Relaxed structures: Cu2InAlSe4

Films of Cu2InAlSe4 with (100) faces were cut to different thicknesses. Each has the bulk's composition, and bare surfaces. Indices refer to the conventional cell of the ordered crystal (I-42m). On the tetragonal axes of the simpler crystal in which Al and In aren't told apart, (100) is of the type {110}. The in-plane lattice was held at the bulk's, and all atoms relaxed.

The (100) surface of Cu2InAlSe4 (I-42m), 5.7 Å film, relaxed in PBEsol (GPAW):
16
Lattice="11.2863 0 0 0 5.6715 0 0 0 18.4944" pbc="T T F"
Se 10.427 0.917 6.541
Se 0.859 4.755 6.541
In 5.643 2.836 7.295
Al 0 2.836 7.916
Cu 9.094 0.253 8.264
Cu 2.192 5.418 8.264
Se 7.146 1.164 9.099
Se 4.141 4.507 9.099
Se 1.503 1.672 9.395
Se 9.784 4 9.395
Cu 3.451 2.583 10.231
Cu 7.835 3.089 10.231
Al 5.643 0 10.578
In 0 0 11.199
Se 4.784 1.919 11.953
Se 6.502 3.752 11.953

The (100) surface of Cu2InAlSe4 (I-42m), 8.5 Å film, relaxed in PBEsol (GPAW):
24
Lattice="11.2863 0 0 0 5.6715 0 0 0 21.3296" pbc="T T F"
Se 10.418 0.939 6.579
Se 0.869 4.733 6.579
In 5.643 2.836 7.199
Al 0 2.836 7.939
Cu 8.974 0.404 8.287
Cu 2.312 5.267 8.287
Se 7.024 1.343 9.183
Se 4.262 4.329 9.183
Se 1.618 1.614 9.302
Se 9.669 4.058 9.302
In 0 0 10.665
Al 5.643 0 10.665
Cu 3.197 2.836 10.665
Cu 8.089 2.836 10.665
Se 9.669 1.614 12.028
Se 1.618 4.058 12.028
Se 4.262 1.343 12.146
Se 7.024 4.329 12.146
Cu 2.312 0.404 13.043
Cu 8.974 5.267 13.043
Al 0 2.836 13.39
In 5.643 2.836 14.13
Se 0.869 0.939 14.75
Se 10.418 4.733 14.75

The (100) surface of Cu2InAlSe4 (I-42m), 11.3 Å film, relaxed in PBEsol (GPAW):
32
Lattice="11.2863 0 0 0 5.6715 0 0 0 24.1648" pbc="T T F"
Se 10.406 0.927 6.557
Se 0.88 4.745 6.557
In 5.643 2.836 7.254
Al 0 2.836 7.893
Cu 8.984 0.365 8.27
Cu 2.302 5.306 8.27
Se 7.077 1.324 9.205
Se 4.209 4.347 9.205
Se 1.603 1.653 9.28
Se 9.683 4.019 9.28
In 0 0 10.614
Al 5.643 0 10.62
Cu 8.331 2.661 10.714
Cu 2.955 3.01 10.714
Se 4.157 1.379 11.976
Se 7.129 4.292 11.976
Se 9.8 1.456 12.189
Se 1.486 4.215 12.189
Cu 2.688 0.175 13.45
Al 0 2.836 13.545
Cu 8.598 5.497 13.45
In 5.643 2.836 13.551
Se 7.246 1.183 14.885
Se 4.04 4.489 14.885
Se 1.434 1.511 14.96
Se 9.853 4.16 14.96
Cu 3.341 2.471 15.895
Cu 7.946 3.201 15.895
Al 5.643 0 16.272
In 0 0 16.911
Se 4.763 1.909 17.608
Se 6.524 3.763 17.608

The (100) surface of Cu2InAlSe4 (I-42m), 14.2 Å film, relaxed in PBEsol (GPAW):
40
Lattice="11.2863 0 0 0 5.6715 0 0 0 27" pbc="T T F"
Se 10.408 0.934 6.556
Se 0.878 4.738 6.556
In 5.643 2.836 7.221
Al 0 2.836 7.9
Cu 8.984 0.38 8.269
Cu 2.302 5.291 8.269
Se 7.074 1.349 9.193
Se 4.212 4.323 9.193
Se 1.589 1.629 9.291
Se 9.697 4.042 9.291
Al 5.643 0 10.589
In 0 0 10.662
Cu 8.31 2.701 10.706
Cu 2.976 2.97 10.706
Se 4.16 1.332 11.98
Se 7.126 4.339 11.98
Se 9.758 1.484 12.186
Se 1.529 4.187 12.186
Cu 2.87 0 13.5
Cu 8.416 0 13.5
Al 0 2.836 13.5
In 5.643 2.836 13.5
Se 1.529 1.484 14.814
Se 9.758 4.187 14.814
Se 7.126 1.332 15.02
Se 4.16 4.339 15.02
In 0 0 16.338
Cu 2.976 2.701 16.294
Cu 8.31 2.97 16.294
Al 5.643 0 16.411
Se 9.697 1.629 17.709
Se 1.589 4.042 17.709
Se 4.212 1.349 17.807
Se 7.074 4.323 17.807
Cu 2.302 0.38 18.732
Cu 8.984 5.291 18.732
Al 0 2.836 19.1
In 5.643 2.836 19.779
Se 0.878 0.934 20.444
Se 10.408 4.738 20.444
